Relaxed structures: ZrTiO4

Biaxial strain was applied to ZrTiO4 in the (100) plane. Positive strain is tensile. Indices refer to the conventional cell of the ordered crystal (Cmmm). On the tetragonal axes of the simpler crystal in which Ti and Zr aren't told apart, (100) is of the type {110}. The atoms and the rest of the lattice relaxed, so that the only stress is the imposed one.

ZrTiO4 (Cmmm), unstable to distortion according to a learned potential, relaxed in PBE (VASP):
{"group": "Cmmm", "cell": {"a": 6.708, "b": 6.779, "c": 3.133}, "sites": [["O", "4g", 0.2052, 0, 0], ["O", "4j", 0, 0.3141, 0.5], ["Ti", "2b", 0, 0.5, 0], ["Zr", "2d", 0, 0, 0.5]]}

ZrTiO4 (Cmmm), -1.6% biaxial strain in the (100) plane, relaxed in PBE (VASP):
{"group": "Cmmm", "cell": {"a": 6.671, "b": 6.758, "c": 3.083}, "sites": [["O", "4h", 0.1863, 0.5, 0.5], ["O", "4i", 0, 0.2066, 0], ["Ti", "2b", 0, 0.5, 0], ["Zr", "2d", 0, 0, 0.5]]}

ZrTiO4 (Cmmm), -0.8% biaxial strain in the (100) plane, relaxed in PBE (VASP):
{"group": "Cmmm", "cell": {"a": 6.725, "b": 6.733, "c": 3.108}, "sites": [["O", "4h", 0.1861, 0.5, 0.5], ["O", "4i", 0, 0.2059, 0], ["Ti", "2b", 0, 0.5, 0], ["Zr", "2d", 0, 0, 0.5]]}

ZrTiO4 (Cmmm), +0.8% biaxial strain in the (100) plane, relaxed in PBE (VASP):
{"group": "Cmmm", "cell": {"a": 6.683, "b": 6.833, "c": 3.158}, "sites": [["O", "4g", 0.2046, 0, 0], ["O", "4j", 0, 0.3143, 0.5], ["Ti", "2b", 0, 0.5, 0], ["Zr", "2d", 0, 0, 0.5]]}

ZrTiO4 (Cmmm), +1.6% biaxial strain in the (100) plane, relaxed in PBE (VASP):
{"group": "Cmmm", "cell": {"a": 6.658, "b": 6.888, "c": 3.183}, "sites": [["O", "4g", 0.2039, 0, 0], ["O", "4j", 0, 0.3145, 0.5], ["Ti", "2b", 0, 0.5, 0], ["Zr", "2d", 0, 0, 0.5]]}

ZrTiO4 (Cmmm), +1.6% biaxial strain in the (100) plane, other dimensions held, relaxed in PBE (VASP):
{"group": "Cmmm", "cell": {"a": 6.708, "b": 6.888, "c": 3.183}, "sites": [["O", "4g", 0.2038, 0, 0], ["O", "4j", 0, 0.3147, 0.5], ["Ti", "2b", 0, 0.5, 0], ["Zr", "2d", 0, 0, 0.5]]}
